Relaxed structures: K2WAgBr6

Hydrostatic pressure was applied to K2WAgBr6. The atoms and the lattice relaxed at each pressure.

K2WAgBr6 (Fm-3m), at 1 GPa, relaxed in PBEsol (GPAW):
{"group": "Fm-3m", "cell": {"a": 10.475}, "sites": [["Ag", "4b", 0, 0, 0.5], ["Br", "24e", 0, 0, 0.2414], ["K", "8c", 0.25, 0.25, 0.25], ["W", "4a", 0, 0, 0]]}

K2WAgBr6 (Fm-3m), at 2 GPa, relaxed in PBEsol (GPAW):
{"group": "Fm-3m", "cell": {"a": 10.391}, "sites": [["Ag", "4b", 0, 0, 0.5], ["Br", "24e", 0, 0, 0.2422], ["K", "8c", 0.25, 0.25, 0.25], ["W", "4a", 0, 0, 0]]}

K2WAgBr6 (Fm-3m), at 4 GPa, relaxed in PBEsol (GPAW):
{"group": "Fm-3m", "cell": {"a": 10.252}, "sites": [["Ag", "4b", 0, 0, 0.5], ["Br", "24e", 0, 0, 0.2433], ["K", "8c", 0.25, 0.25, 0.25], ["W", "4a", 0, 0, 0]]}
